ScTl3V2O8 (P-3m1)

The starting structure is that of Tl2WO4 (P-3m1), with W replaced by V, and the Tl on one of its sites replaced by Sc.

Method
VASP relaxed the atoms and the lattice in PBE+U, with PBE PAW potentials (O, Sc_sv, V_pv, Tl_d), a 520 eV cutoff, Gaussian smearing of 0.05 eV, U = 3.25 eV on V d and 5×5×3 k-points along the computed cell's own vectors. r2SCAN was run once at that geometry, with no U, from the same starting spins. The spins are collinear and spin–orbit coupling is left out, so no moment has an orbital part. An atom's moment is the part within a sphere round it, so the atoms' moments needn't add up to the cell's.

Computing times, on virtual CPUs of a shared Intel Xeon server
Method | k-points | Work | Runs | Total CPU time
PBE+U (VASP) | 5×5×3 | 1 cell of 14 atoms, relaxed | 7 | 2.9 h
r2SCAN (VASP) | 5×5×3 | 1 cell of 14 atoms, fixed geometry | 1 | 22 min
A total includes any relaxation, mostly from another method's geometry, and further runs for band edges, spin states, other properties or references, whose cells and meshes can differ.

A machine-learned potential finds that the relaxed structure, once disturbed, distorts and gains about 50 meV per atom or more. The PBE+U formation energy is against the pure elements, each relaxed by the same method but with no U on V. It includes the fitted corrections of Wang et al. (2021) that the Materials Project uses: −0.687 eV for each O and −1.700 eV for each V. In a test on known compounds, such values lay typically 0.05 eV per atom from measured enthalpies, and over 0.18 in one case of ten. It doesn't show whether the crystal is stable against other compounds.

Structure
The crystal is trigonal, P-3m1 (No. 164), with a = 5.811 Å, c = 7.787 Å. These and the sites are of the conventional cell, and the computed one has 14 atoms.

Element | Site | Position | Spin moment in PBE+U (μB) | Spin moment in r2SCAN (μB)
O | 6i | 0.1632, 0.3264, 0.3065 | 0.00 | 0.00
O | 2d | 2/3, 1/3, 0.4210 | 0.00 | 0.00
Sc | 1b | 0, 0, 1/2 | 0.00 | 0.00
V | 2d | 1/3, 2/3, 0.3651 | 0.00 | 0.00
Tl | 2d | 2/3, 1/3, 0.1380 | 0.00 | 0.00
Tl | 1a | 0, 0, 0 | 0.00 | 0.00

Results
Net spin moment of the 14-atom cell: PBE+U gives 0.00 μB, r2SCAN gives 0.01 μB
Formation energy: PBE+U gives −2.161 eV/atom
Volume: PBE+U gives 16.26 Å³ per atom

In PBE+U the state given has no atom with a moment of 0.1 μB or more, and a gap at the computed k-points. Its spins started with sizes of 3 μB on V. The crystal was first relaxed from a start with parallel spins, and two other patterns of signs were then tried at that geometry. Both ended with much the same moments as the first. An order that wasn't tried may lie lower. The relaxation kept the symmetry of the atoms and their starting spins. Any distortions of under 0.02 Å were then averaged out.